Relaxed structures: Sc2Ga3AlN6

The amount of Ca in Sc2Ga3AlN6 was varied, by putting it in place of one Sc atom (site 1 of 2) in cells of 36 and 24 atoms. In each cell the atoms and the lattice relaxed.

Ca substituting for Sc (site 1 of 2) in Sc2Ga3AlN6 (P3m1), 16.7% Ca, relaxed in PBEsol (VASP):
36
Lattice="4.6143 2.6636 0.0316 4.5933 -2.6272 0.0152 -0.0756 -0.0457 -14.787" pbc="T T T"
Ca -0.044 -0.03 -14.762
Sc 3.022 -0.017 -14.742
Sc 6.093 -0.009 -14.726
N 2.94 -1.75 -13.387
N 4.551 0.787 -13.371
N 1.55 0.891 -13.387
Ga 4.536 -0.905 -12.251
Ga 3.015 1.735 -12.25
Ga 6.081 1.746 -12.235
N 4.564 -2.644 -11.002
N 3.04 -0.005 -10.952
N 6.11 0.007 -10.936
Al 3.015 -1.774 -9.877
Al 1.501 0.865 -9.878
Al 4.566 0.868 -9.861
N 1.493 -0.895 -8.743
N 4.566 -0.889 -8.728
N 3.046 1.757 -8.728
Sc 3.027 -0.012 -7.424
Sc 6.098 -0.002 -7.409
Sc 4.573 2.638 -7.41
N 1.481 0.853 -6.155
N 4.554 0.871 -6.133
N 7.627 0.878 -6.117
Ga 4.524 -0.902 -4.938
Ga 3.001 1.729 -4.922
Ga 6.077 1.737 -4.922
N 2.892 -0.087 -3.786
N 5.965 -0.082 -3.77
N 4.44 2.562 -3.713
Ga 1.619 0.931 -2.462
Ga 3.152 -1.699 -2.445
Ga 4.701 0.947 -2.43
N 1.634 -0.894 -1.359
N 4.637 -0.768 -1.343
N 3.051 1.759 -1.326

Ca substituting for Sc (site 1 of 2) in Sc2Ga3AlN6 (P3m1), 25% Ca, relaxed in PBEsol (VASP) (doubtful: the cells may differ in a second way, such as a distortion that only some of them made, so their differences needn't come from the stated change):
24
Lattice="3.1069 -0.0073 -0.0064 -1.5598 2.687 0.0064 -0.0624 0.036 30.4903" pbc="T T T"
Ca 1.11 0.77 0.148
N -0.441 1.665 1.705
Ga 1.114 2.555 2.627
N 1.113 2.555 4.469
Al 1.123 0.763 5.297
N -0.437 1.663 6.627
Sc 1.113 2.555 7.793
N 1.125 0.761 9.183
Ga -0.368 1.623 10.277
N 2.412 0.018 11.589
Ga 0.983 0.844 12.751
N -0.541 1.723 13.968
Sc 1.019 2.609 15.222
N 1.026 0.818 16.512
Ga -0.534 1.719 17.693
N 1.016 2.611 18.901
Al 1.017 0.824 20.079
N -0.539 1.722 21.119
Sc 1.013 2.613 22.565
N 1.023 0.82 23.632
Ga 1.031 0.816 25.489
N -0.52 1.711 26.254
Ga -0.514 1.708 28.132
N 1.04 2.597 28.983
